Relaxed structures: Ga3PAs2

Biaxial strain was applied to Ga3PAs2 in the (010) plane. Positive strain is tensile. Indices refer to the conventional cell of the ordered crystal (Cc). On the cubic axes of the simpler crystal in which P and As aren't told apart, (010) is of the type {110}. The atoms and the rest of the lattice relaxed, so that the only stress is the imposed one.

Ga3PAs2 (Cc), relaxed in LDA (GPAW):
{"group": "Cc", "cell": {"a": 6.813, "b": 11.804, "c": 6.812, "beta": 109.43}, "sites": [["As", "4a", 0.0421, 0.2515, 0.8752], ["As", "4a", 0.0427, 0.084, 0.3751], ["Ga", "4a", 0.4097, 0.4166, 0.4968], ["Ga", "4a", 0.4199, 0.2453, 0.9974], ["Ga", "4a", 0.4224, 0.0792, 0.5062], ["P", "4a", 0.0424, 0.418, 0.3749]]}

Ga3PAs2 (Cc), +0.75% biaxial strain in the (010) plane, relaxed in r2SCAN (VASP):
{"group": "Cc", "cell": {"a": 6.899, "b": 11.82, "c": 6.898, "beta": 109.44}, "sites": [["As", "4a", 0.2913, 0.416, 0.1252], ["As", "4a", 0.292, 0.2485, 0.6252], ["Ga", "4a", 0.4116, 0.0789, 0.4931], ["Ga", "4a", 0.4149, 0.245, 0.0026], ["Ga", "4a", 0.4256, 0.4167, 0.5031], ["P", "4a", 0.2916, 0.082, 0.1252]]}

Ga3PAs2 (Cc), +0.75% biaxial strain in the (010) plane, relaxed in PBEsol (VASP):
{"group": "Cc", "cell": {"a": 6.888, "b": 11.799, "c": 6.887, "beta": 109.42}, "sites": [["As", "4a", 0.2912, 0.416, 0.1253], ["As", "4a", 0.2918, 0.2484, 0.6252], ["Ga", "4a", 0.4115, 0.0787, 0.4927], ["Ga", "4a", 0.4145, 0.2448, 0.0026], ["Ga", "4a", 0.4262, 0.4166, 0.5033], ["P", "4a", 0.2917, 0.0818, 0.1254]]}

Ga3PAs2 (Cc), +0.75% biaxial strain in the (010) plane, relaxed in LDA (GPAW):
{"group": "Cc", "cell": {"a": 6.864, "b": 11.752, "c": 6.864, "beta": 109.43}, "sites": [["As", "4a", 0.2912, 0.4161, 0.1253], ["As", "4a", 0.2918, 0.2486, 0.6252], ["Ga", "4a", 0.4123, 0.0793, 0.4934], ["Ga", "4a", 0.4149, 0.2453, 0.0022], ["Ga", "4a", 0.4252, 0.4166, 0.5028], ["P", "4a", 0.2916, 0.082, 0.1254]]}

Ga3PAs2 (Cc), +1.5% biaxial strain in the (010) plane, relaxed in r2SCAN (VASP):
{"group": "Cc", "cell": {"a": 6.95, "b": 11.779, "c": 6.949, "beta": 109.44}, "sites": [["As", "4a", 0.291, 0.4161, 0.1256], ["As", "4a", 0.2916, 0.2486, 0.6256], ["Ga", "4a", 0.4118, 0.079, 0.4927], ["Ga", "4a", 0.4152, 0.2451, 0.0023], ["Ga", "4a", 0.4261, 0.4167, 0.5029], ["P", "4a", 0.2913, 0.082, 0.1254]]}

Ga3PAs2 (Cc), +1.5% biaxial strain in the (010) plane, relaxed in PBEsol (VASP):
{"group": "Cc", "cell": {"a": 6.939, "b": 11.755, "c": 6.938, "beta": 109.42}, "sites": [["As", "4a", 0.2909, 0.4161, 0.1257], ["As", "4a", 0.2915, 0.2485, 0.6256], ["Ga", "4a", 0.4117, 0.0788, 0.4923], ["Ga", "4a", 0.4149, 0.2448, 0.0022], ["Ga", "4a", 0.4266, 0.4167, 0.5029], ["P", "4a", 0.2914, 0.0818, 0.1256]]}

Ga3PAs2 (Cc), +1.5% biaxial strain in the (010) plane, relaxed in LDA (GPAW):
{"group": "Cc", "cell": {"a": 6.916, "b": 11.705, "c": 6.915, "beta": 109.43}, "sites": [["As", "4a", 0.2909, 0.4162, 0.1258], ["As", "4a", 0.2914, 0.2486, 0.6256], ["Ga", "4a", 0.4125, 0.0793, 0.493], ["Ga", "4a", 0.4152, 0.2454, 0.0018], ["Ga", "4a", 0.4256, 0.4167, 0.5025], ["P", "4a", 0.2913, 0.082, 0.1257]]}

Ga3PAs2 (Cc), +2.25% biaxial strain in the (010) plane, relaxed in r2SCAN (VASP):
{"group": "Cc", "cell": {"a": 7.002, "b": 11.742, "c": 7.0, "beta": 109.44}, "sites": [["As", "4a", 0.2908, 0.4162, 0.126], ["As", "4a", 0.2912, 0.2487, 0.6258], ["Ga", "4a", 0.4121, 0.079, 0.4925], ["Ga", "4a", 0.4153, 0.2452, 0.0018], ["Ga", "4a", 0.4265, 0.4167, 0.5026], ["P", "4a", 0.2911, 0.082, 0.1256]]}

Ga3PAs2 (Cc), +2.25% biaxial strain in the (010) plane, relaxed in PBEsol (VASP):
{"group": "Cc", "cell": {"a": 6.991, "b": 11.713, "c": 6.989, "beta": 109.42}, "sites": [["As", "4a", 0.2906, 0.4161, 0.1261], ["As", "4a", 0.2911, 0.2486, 0.6259], ["Ga", "4a", 0.412, 0.0789, 0.492], ["Ga", "4a", 0.4152, 0.2449, 0.002], ["Ga", "4a", 0.427, 0.4167, 0.5026], ["P", "4a", 0.2911, 0.0818, 0.1258]]}

Ga3PAs2 (Cc), +2.25% biaxial strain in the (010) plane, relaxed in LDA (GPAW):
{"group": "Cc", "cell": {"a": 6.967, "b": 11.661, "c": 6.966, "beta": 109.43}, "sites": [["As", "4a", 0.2906, 0.4162, 0.1262], ["As", "4a", 0.291, 0.2487, 0.6259], ["Ga", "4a", 0.4128, 0.0793, 0.4927], ["Ga", "4a", 0.4155, 0.2455, 0.0015], ["Ga", "4a", 0.426, 0.4167, 0.5022], ["P", "4a", 0.291, 0.082, 0.1259]]}

Ga3PAs2 (Cc), +2.25% biaxial strain in the (010) plane, other dimensions held, relaxed in r2SCAN (VASP):
{"group": "Cc", "cell": {"a": 7.002, "b": 11.863, "c": 7.0, "beta": 109.44}, "sites": [["As", "4a", 0.2912, 0.4161, 0.1257], ["As", "4a", 0.2914, 0.2486, 0.6254], ["Ga", "4a", 0.4119, 0.079, 0.4929], ["Ga", "4a", 0.4149, 0.2451, 0.0021], ["Ga", "4a", 0.4262, 0.4167, 0.5029], ["P", "4a", 0.2914, 0.0819, 0.1253]]}

Ga3PAs2 (Cc), +2.25% biaxial strain in the (010) plane, other dimensions held, relaxed in PBEsol (VASP):
{"group": "Cc", "cell": {"a": 6.991, "b": 11.846, "c": 6.989, "beta": 109.42}, "sites": [["As", "4a", 0.2911, 0.4161, 0.1257], ["As", "4a", 0.2915, 0.2485, 0.6255], ["Ga", "4a", 0.4117, 0.0788, 0.4925], ["Ga", "4a", 0.4148, 0.2448, 0.0023], ["Ga", "4a", 0.4265, 0.4167, 0.5029], ["P", "4a", 0.2914, 0.0819, 0.1255]]}

Ga3PAs2 (Cc), +2.25% biaxial strain in the (010) plane, other dimensions held, relaxed in LDA (GPAW):
{"group": "Cc", "cell": {"a": 6.967, "b": 11.804, "c": 6.966, "beta": 109.43}, "sites": [["As", "4a", 0.2911, 0.4162, 0.1257], ["As", "4a", 0.2914, 0.2487, 0.6255], ["Ga", "4a", 0.4124, 0.0793, 0.4932], ["Ga", "4a", 0.4151, 0.2454, 0.0019], ["Ga", "4a", 0.4256, 0.4167, 0.5025], ["P", "4a", 0.2914, 0.082, 0.1256]]}
